Relaxed structures: GaS

Sheets with different numbers of (0001) layers were taken from layered GaS, stacked as in the bulk. Each sheet stands free in vacuum, and its atoms and in-plane lattice relaxed.

GaS (P63/mmc), relaxed in LDA (GPAW):
{"group": "P6_3/mmc", "cell": {"a": 3.556, "c": 15.242}, "sites": [["Ga", "4f", "1/3", "2/3", 0.1707], ["S", "4f", "1/3", "2/3", 0.599]]}

A sheet of GaS (P63/mmc), 1 layer, relaxed in rev-vdW-DF2 (Quantum ESPRESSO):
4
Lattice="3.595 0 0 -1.7975 3.1134 0 0 0 17.6348" pbc="T T F"
S 1.798 1.038 6.496
Ga 0 2.076 7.593
Ga 0 2.076 10.042
S 1.798 1.038 11.139

A sheet of GaS (P63/mmc), 1 layer, relaxed in LDA (GPAW):
4
Lattice="3.5493 0 0 -1.7747 3.0738 0 0 0 17.6348" pbc="T T F"
S 1.775 1.025 6.514
Ga 0 2.049 7.609
Ga 0 2.049 10.026
S 1.775 1.025 11.121

A sheet of GaS (P63/mmc), 2 layers, relaxed in rev-vdW-DF2 (Quantum ESPRESSO):
8
Lattice="3.5993 0 0 -1.7996 3.1171 0 0 0 25.3991" pbc="T T F"
S 1.8 1.039 6.499
Ga 0 2.078 7.595
Ga 0 2.078 10.043
S 1.8 1.039 11.137
S 0 2.078 14.262
Ga 1.8 1.039 15.356
Ga 1.8 1.039 17.804
S 0 2.078 18.9

A sheet of GaS (P63/mmc), 2 layers, relaxed in LDA (GPAW):
8
Lattice="3.5521 0 0 -1.7761 3.0762 0 0 0 25.3991" pbc="T T F"
S 1.776 1.025 6.576
Ga 0 2.051 7.67
Ga 0 2.051 10.088
S 1.776 1.025 11.183
S 0 2.051 14.216
Ga 1.776 1.025 15.311
Ga 1.776 1.025 17.729
S 0 2.051 18.823

A sheet of GaS (P63/mmc), 4 layers, relaxed in rev-vdW-DF2 (Quantum ESPRESSO):
16
Lattice="3.6008 0 0 -1.8004 3.1184 0 0 0 40.9277" pbc="T T F"
S 1.8 1.039 6.511
Ga 0 2.079 7.606
Ga 0 2.079 10.054
S 1.8 1.039 11.148
S 0 2.079 14.291
Ga 1.8 1.039 15.385
Ga 1.8 1.039 17.832
S 0 2.079 18.924
S 1.8 1.039 22.004
Ga 0 2.079 23.096
Ga 0 2.079 25.542
S 1.8 1.039 26.637
S 0 2.079 29.779
Ga 1.8 1.039 30.874
Ga 1.8 1.039 33.322
S 0 2.079 34.417

A sheet of GaS (P63/mmc), 4 layers, relaxed in LDA (GPAW):
16
Lattice="3.5542 0 0 -1.7771 3.078 0 0 0 40.9277" pbc="T T F"
S 1.777 1.026 6.702
Ga 0 2.052 7.795
Ga 0 2.052 10.214
S 1.777 1.026 11.308
S 0 2.052 14.339
Ga 1.777 1.026 15.433
Ga 1.777 1.026 17.852
S 0 2.052 18.946
S 1.777 1.026 21.982
Ga 0 2.052 23.076
Ga 0 2.052 25.495
S 1.777 1.026 26.589
S 0 2.052 29.62
Ga 1.777 1.026 30.714
Ga 1.777 1.026 33.132
S 0 2.052 34.225
